Relaxed structures: NbPt2Al3

Films of NbPt2Al3 with (110) faces were cut to different thicknesses. Each has the bulk's composition, and bare surfaces. Indices refer to the conventional cell of the ordered crystal (Pmc21). The in-plane lattice was held at the bulk's, and all atoms relaxed.

NbPt2Al3 (Pmc21), relaxed in PBE (Quantum ESPRESSO):
{"group": "Pmc2_1", "cell": {"a": 4.156, "b": 8.293, "c": 5.455}, "sites": [["Al", "2a", 0, 0.0409, 0.4979], ["Al", "2b", 0.5, 0.2273, 0.6436], ["Al", "2b", 0.5, 0.4261, 0.0666], ["Nb", "2a", 0, 0.3859, 0.3875], ["Pt", "2a", 0, 0.2567, 0.8928], ["Pt", "2b", 0.5, 0.1156, 0.2129]]}

The (110) surface of NbPt2Al3 (Pmc21), 3.7 Å film, relaxed in PBE (Quantum ESPRESSO):
12
Lattice="5.4539 0 0 0 9.2766 0 0 0 15.8669" pbc="T T F"
Pt 1.774 0.048 6.749
Al 0.375 7.15 6.759
Al 3.172 7.15 6.759
Nb 4.501 4.71 6.898
Pt 1.774 4.108 7.612
Al 0.41 1.865 7.933
Al 3.137 1.865 7.934
Pt 4.501 8.898 8.255
Nb 1.774 8.296 8.969
Pt 4.501 3.681 9.118
Al 0.445 5.855 9.108
Al 3.102 5.856 9.108

The (110) surface of NbPt2Al3 (Pmc21), 7.4 Å film, relaxed in PBE (Quantum ESPRESSO):
24
Lattice="5.4539 0 0 0 9.2766 0 0 0 19.5846" pbc="T T F"
Pt 1.758 4.459 7.053
Al 3.455 7.596 7.148
Nb 4.604 5.086 7.244
Al 0.477 2.321 7.256
Al 3.284 2.444 7.295
Al 0.644 7.448 7.314
Pt 1.941 0.32 7.513
Pt 4.662 0.242 8.235
Al 2.275 5.956 8.88
Pt 3.57 3.872 9.525
Al 0.653 4.037 9.459
Nb 4.87 6.518 9.685
Nb 2.143 8.353 9.9
Al 3.38 1.557 10.125
Pt 0.843 1.722 10.059
Al 5.002 8.914 10.705
Pt 1.935 5.352 11.35
Pt 4.668 5.274 12.072
Nb 1.877 0.508 12.341
Al 0.557 3.15 12.29
Al 3.204 3.273 12.329
Al 3.371 7.423 12.271
Al 0.728 7.275 12.436
Pt 4.485 1.135 12.532

The (110) surface of NbPt2Al3 (Pmc21), 11.2 Å film, relaxed in PBE (Quantum ESPRESSO):
36
Lattice="5.4539 0 0 0 9.2766 0 0 0 23.3023" pbc="T T F"
Al 0.22 5.988 6.773
Al 0.476 1.319 6.911
Nb 4.437 3.667 6.897
Pt 1.352 8.171 6.914
Pt 1.717 3.69 6.998
Al 4.081 8.301 6.978
Al 2.901 5.933 7.716
Al 2.93 1.671 8.128
Pt 4.903 0.256 9.057
Al 0.708 4.224 9.165
Nb 2.266 8.462 9.246
Pt 3.638 3.791 9.451
Nb 4.812 6.812 9.727
Pt 1.273 1.978 10.348
Pt 2.14 5.997 10.336
Al 3.551 1.294 10.885
Al 0.526 8.918 11.401
Al 4.994 3.613 11.58
Al 2.267 3.846 11.722
Al 3.253 7.817 11.902
Al 0.824 6.165 12.417
Pt 4.867 1.462 12.966
Pt 4 5.48 12.954
Nb 2.085 0.646 13.575
Pt 0.911 3.667 13.852
Al 3.435 3.235 14.137
Nb 4.993 8.273 14.057
Pt 2.176 7.203 14.245
Al 0.203 5.787 15.175
Al 0.174 1.526 15.586
Pt 4.444 3.768 16.304
Al 1.354 8.434 16.324
Nb 1.71 3.791 16.405
Al 3.203 6.14 16.392
Pt 4.078 8.564 16.389
Al 2.947 1.47 16.53
